Relaxed structures: Co2In3

In Co2In3, every In atom was replaced by Al, Ga or Sn. Each began in the structure of Co2In3, and the atoms and the lattice relaxed within its symmetry.

Co2In3 (P-3m1), spin-polarized, relaxed in AM05 (VASP):
{"group": "P-3m1", "cell": {"a": 4.328, "c": 5.262}, "sites": [["Co", "2d", "1/3", "2/3", 0.1349], ["In", "1a", 0, 0, 0], ["In", "2d", "1/3", "2/3", 0.6436]]}

Co2In3 (P-3m1), spin-polarized, relaxed in HISS (our DFT code) (doubtful):
{"group": "P-3m1", "cell": {"a": 4.563, "c": 5.524}, "sites": [["Co", "2d", "1/3", "2/3", 0.1563], ["In", "1a", 0, 0, 0], ["In", "2d", "1/3", "2/3", 0.6509]]}

Co2In3 (P-3m1), spin-polarized, relaxed in LDA (CP2K):
{"group": "P-3m1", "cell": {"a": 4.299, "c": 5.224}, "sites": [["Co", "2d", "1/3", "2/3", 0.1347], ["In", "1a", 0, 0, 0], ["In", "2d", "1/3", "2/3", 0.643]]}

Co2Al3 (P-3m1), relaxed in AM05 (VASP):
{"group": "P-3m1", "cell": {"a": 3.985, "c": 4.836}, "sites": [["Al", "1a", 0, 0, 0], ["Al", "2d", "1/3", "2/3", 0.6451], ["Co", "2d", "1/3", "2/3", 0.1415]]}

Co2Al3 (P-3m1), relaxed in HSE06 (our DFT code):
{"group": "P-3m1", "cell": {"a": 3.971, "c": 4.819}, "sites": [["Al", "1a", 0, 0, 0], ["Al", "2d", "1/3", "2/3", 0.6476], ["Co", "2d", "1/3", "2/3", 0.1435]]}

Co2Al3 (P-3m1), relaxed in HISS (our DFT code):
{"group": "P-3m1", "cell": {"a": 3.949, "c": 4.792}, "sites": [["Al", "1a", 0, 0, 0], ["Al", "2d", "1/3", "2/3", 0.6489], ["Co", "2d", "1/3", "2/3", 0.1442]]}

Co2Ga3 (P-3m1), relaxed in AM05 (VASP):
{"group": "P-3m1", "cell": {"a": 3.976, "c": 4.834}, "sites": [["Co", "2d", "1/3", "2/3", 0.1387], ["Ga", "1a", 0, 0, 0], ["Ga", "2d", "1/3", "2/3", 0.6385]]}

Co2Ga3 (P-3m1), relaxed in HISS (our DFT code):
{"group": "P-3m1", "cell": {"a": 3.95, "c": 4.811}, "sites": [["Co", "2d", "1/3", "2/3", 0.1414], ["Ga", "1a", 0, 0, 0], ["Ga", "2d", "1/3", "2/3", 0.6424]]}

Co2Sn3 (P-3m1), relaxed in AM05 (VASP):
{"group": "P-3m1", "cell": {"a": 4.375, "c": 5.199}, "sites": [["Co", "2d", "1/3", "2/3", 0.1519], ["Sn", "1a", 0, 0, 0], ["Sn", "2d", "1/3", "2/3", 0.6528]]}

Co2Sn3 (P-3m1), relaxed in HSE06 (our DFT code):
{"group": "P-3m1", "cell": {"a": 4.386, "c": 5.155}, "sites": [["Co", "2d", "1/3", "2/3", 0.1536], ["Sn", "1a", 0, 0, 0], ["Sn", "2d", "1/3", "2/3", 0.654]]}

Co2Sn3 (P-3m1), relaxed in HISS (our DFT code):
{"group": "P-3m1", "cell": {"a": 4.348, "c": 5.118}, "sites": [["Co", "2d", "1/3", "2/3", 0.1545], ["Sn", "1a", 0, 0, 0], ["Sn", "2d", "1/3", "2/3", 0.6546]]}

Co2Sn3 (P-3m1), relaxed in LDA (CP2K):
{"group": "P-3m1", "cell": {"a": 4.346, "c": 5.158}, "sites": [["Co", "2d", "1/3", "2/3", 0.1503], ["Sn", "1a", 0, 0, 0], ["Sn", "2d", "1/3", "2/3", 0.6516]]}

Co2Sn3 (P-3m1), held on the lattice of Co2In3, relaxed in r2SCAN (our DFT code):
{"group": "P-3m1", "cell": {"a": 4.403, "c": 5.315}, "sites": [["Co", "2d", "1/3", "2/3", 0.1551], ["Sn", "1a", 0, 0, 0], ["Sn", "2d", "1/3", "2/3", 0.6542]]}

Co2Sn3 (P-3m1), held on the lattice of Co2In3, relaxed in PBEsol (our DFT code):
{"group": "P-3m1", "cell": {"a": 4.331, "c": 5.263}, "sites": [["Co", "2d", "1/3", "2/3", 0.1544], ["Sn", "1a", 0, 0, 0], ["Sn", "2d", "1/3", "2/3", 0.6532]]}

Co2Sn3 (P-3m1), held on the lattice of Co2In3, relaxed in AM05 (VASP):
{"group": "P-3m1", "cell": {"a": 4.328, "c": 5.262}, "sites": [["Co", "2d", "1/3", "2/3", 0.1539], ["Sn", "1a", 0, 0, 0], ["Sn", "2d", "1/3", "2/3", 0.6533]]}

Co2Sn3 (P-3m1), held on the lattice of Co2In3, relaxed in HSE06 (our DFT code):
{"group": "P-3m1", "cell": {"a": 4.566, "c": 5.521}, "sites": [["Co", "2d", "1/3", "2/3", 0.1626], ["Sn", "1a", 0, 0, 0], ["Sn", "2d", "1/3", "2/3", 0.66]]}

Co2Sn3 (P-3m1), held on the lattice of Co2In3, relaxed in HISS (our DFT code):
{"group": "P-3m1", "cell": {"a": 4.562, "c": 5.525}, "sites": [["Co", "2d", "1/3", "2/3", 0.175], ["Sn", "1a", 0, 0, 0], ["Sn", "2d", "1/3", "2/3", 0.6624]]}
